Relaxed structures: MnFe2Co3

In MnFe2Co3, every Co atom was replaced by Ni, Pd or Pt. Each began in the structure of MnFe2Co3, and the atoms and the lattice relaxed within its symmetry.

MnFe2Co3 (P4/mmm), spin-polarized, relaxed in PBEsol:
{"group": "P4/mmm", "cell": {"a": 2.812, "c": 8.445}, "sites": [["Co", "1d", 0.5, 0.5, 0.5], ["Co", "2h", 0.5, 0.5, 0.1716], ["Fe", "2g", 0, 0, 0.3338], ["Mn", "1a", 0, 0, 0]]}

MnFe2Co3 (P4/mmm), spin-polarized, relaxed in HSE03:
{"group": "P4/mmm", "cell": {"a": 2.88, "c": 8.654}, "sites": [["Co", "1d", 0.5, 0.5, 0.5], ["Co", "2h", 0.5, 0.5, 0.1775], ["Fe", "2g", 0, 0, 0.3333], ["Mn", "1a", 0, 0, 0]]}

MnFe2Ni3 (P4/mmm), spin-polarized, unstable to distortion according to a learned potential, relaxed in PBEsol:
{"group": "P4/mmm", "cell": {"a": 2.953, "c": 7.758}, "sites": [["Fe", "2g", 0, 0, 0.3422], ["Mn", "1a", 0, 0, 0], ["Ni", "1d", 0.5, 0.5, 0.5], ["Ni", "2h", 0.5, 0.5, 0.1742]]}

MnFe2Ni3 (P4/mmm), spin-polarized, unstable to distortion according to a learned potential, relaxed in r2SCAN:
{"group": "P4/mmm", "cell": {"a": 2.975, "c": 7.98}, "sites": [["Fe", "2g", 0, 0, 0.3441], ["Mn", "1a", 0, 0, 0], ["Ni", "1d", 0.5, 0.5, 0.5], ["Ni", "2h", 0.5, 0.5, 0.1767]]}

MnFe2Ni3 (P4/mmm), spin-polarized, unstable to distortion according to a learned potential, relaxed in HSE06 (doubtful):
{"group": "P4/mmm", "cell": {"a": 2.997, "c": 8.309}, "sites": [["Fe", "2g", 0, 0, 0.3473], ["Mn", "1a", 0, 0, 0], ["Ni", "1d", 0.5, 0.5, 0.5], ["Ni", "2h", 0.5, 0.5, 0.1772]]}

MnFe2Pd3 (P4/mmm), spin-polarized, not the ground state, relaxed in PBEsol:
{"group": "P4/mmm", "cell": {"a": 2.719, "c": 10.982}, "sites": [["Fe", "2g", 0, 0, 0.3346], ["Mn", "1a", 0, 0, 0], ["Pd", "1d", 0.5, 0.5, 0.5], ["Pd", "2h", 0.5, 0.5, 0.1702]]}

MnFe2Pd3 (P4/mmm), spin-polarized, not the ground state, relaxed in r2SCAN:
{"group": "P4/mmm", "cell": {"a": 2.78, "c": 10.971}, "sites": [["Fe", "2g", 0, 0, 0.3348], ["Mn", "1a", 0, 0, 0], ["Pd", "1d", 0.5, 0.5, 0.5], ["Pd", "2h", 0.5, 0.5, 0.1708]]}

MnFe2Pd3 (P4/mmm), spin-polarized, not the ground state, relaxed in HSE06 (doubtful: it relaxed to a cell whose proportions differ from the given one's by over 8%):
{"group": "P4/mmm", "cell": {"a": 2.892, "c": 10.66}, "sites": [["Fe", "2g", 0, 0, 0.3347], ["Mn", "1a", 0, 0, 0], ["Pd", "1d", 0.5, 0.5, 0.5], ["Pd", "2h", 0.5, 0.5, 0.1684]]}

MnFe2Pt3 (P4/mmm), spin-polarized, not the ground state, unstable to distortion according to a learned potential, relaxed in PBEsol:
{"group": "P4/mmm", "cell": {"a": 3.188, "c": 8.24}, "sites": [["Fe", "2g", 0, 0, 0.3455], ["Mn", "1a", 0, 0, 0], ["Pt", "1d", 0.5, 0.5, 0.5], ["Pt", "2h", 0.5, 0.5, 0.1714]]}

MnFe2Pt3 (P4/mmm), spin-polarized, not the ground state, unstable to distortion according to a learned potential, relaxed in r2SCAN:
{"group": "P4/mmm", "cell": {"a": 3.22, "c": 8.399}, "sites": [["Fe", "2g", 0, 0, 0.345], ["Mn", "1a", 0, 0, 0], ["Pt", "1d", 0.5, 0.5, 0.5], ["Pt", "2h", 0.5, 0.5, 0.1725]]}

MnFe2Pt3 (P4/mmm), spin-polarized, not the ground state, unstable to distortion according to a learned potential, relaxed in HSE03:
{"group": "P4/mmm", "cell": {"a": 3.24, "c": 8.477}, "sites": [["Fe", "2g", 0, 0, 0.3438], ["Mn", "1a", 0, 0, 0], ["Pt", "1d", 0.5, 0.5, 0.5], ["Pt", "2h", 0.5, 0.5, 0.174]]}

MnFe2Pt3 (P4/mmm), spin-polarized, not the ground state, unstable to distortion according to a learned potential, relaxed in HSE06:
{"group": "P4/mmm", "cell": {"a": 3.237, "c": 8.477}, "sites": [["Fe", "2g", 0, 0, 0.3438], ["Mn", "1a", 0, 0, 0], ["Pt", "1d", 0.5, 0.5, 0.5], ["Pt", "2h", 0.5, 0.5, 0.1741]]}

MnFe2Pd3 (P4/mmm), held on the lattice of MnFe2Co3, spin-polarized, relaxed in PBEsol:
{"group": "P4/mmm", "cell": {"a": 2.812, "c": 8.445}, "sites": [["Fe", "2g", 0, 0, 0.3364], ["Mn", "1a", 0, 0, 0], ["Pd", "1d", 0.5, 0.5, 0.5], ["Pd", "2h", 0.5, 0.5, 0.1698]]}

MnFe2Pd3 (P4/mmm), held on the lattice of MnFe2Co3, spin-polarized, relaxed in r2SCAN:
{"group": "P4/mmm", "cell": {"a": 2.841, "c": 8.559}, "sites": [["Fe", "2g", 0, 0, 0.3365], ["Mn", "1a", 0, 0, 0], ["Pd", "1d", 0.5, 0.5, 0.5], ["Pd", "2h", 0.5, 0.5, 0.1713]]}

MnFe2Pd3 (P4/mmm), held on the lattice of MnFe2Co3, spin-polarized, relaxed in HSE06:
{"group": "P4/mmm", "cell": {"a": 2.88, "c": 8.645}, "sites": [["Fe", "2g", 0, 0, 0.3353], ["Mn", "1a", 0, 0, 0], ["Pd", "1d", 0.5, 0.5, 0.5], ["Pd", "2h", 0.5, 0.5, 0.1715]]}
